Relaxed structures: Rh3Ir

Superlattices of Rh3Ir and Rh3Fe were built with (0001) interfaces. Each has n planes of Ir and then n of Fe, and n was varied. Each stands free: its atoms and lattice relaxed, so the two kinds of layer share one in-plane lattice. The two pure crystals are given unstrained, in the same structure.

Rh3Ir (P63/mmc), relaxed in r2SCAN (VASP):
{"group": "P6_3/mmc", "cell": {"a": 5.424, "c": 4.377}, "sites": [["Ir", "2d", "1/3", "2/3", 0.75], ["Rh", "6h", 0.1671, 0.3341, 0.25]]}

Rh6FeIr (P-6m2), 1 + 1 superlattice, spin-polarized, relaxed in r2SCAN (VASP) (doubtful):
{"group": "P-6m2", "cell": {"a": 5.401, "c": 4.356}, "sites": [["Fe", "1a", 0, 0, 0], ["Ir", "1d", "1/3", "2/3", 0.5], ["Rh", "3j", 0.0029, 0.5014, 0], ["Rh", "3k", 0.3353, 0.1677, 0.5]]}

Rh6FeIr (P-3m1), 2 + 2 superlattice, spin-polarized, relaxed in r2SCAN (VASP) (doubtful):
{"group": "P-3m1", "cell": {"a": 5.414, "c": 8.662}, "sites": [["Fe", "2d", "1/3", "2/3", 0.6243], ["Ir", "2d", "1/3", "2/3", 0.1265], ["Rh", "6i", 0.1667, 0.3334, 0.8726], ["Rh", "6i", 0.1679, 0.3359, 0.3762]]}

Rh3Fe (P63/mmc), spin-polarized, relaxed in PBEsol (VASP):
{"group": "P6_3/mmc", "cell": {"a": 5.325, "c": 4.258}, "sites": [["Fe", "2d", "1/3", "2/3", 0.75], ["Rh", "6h", 0.1684, 0.3368, 0.25]]}
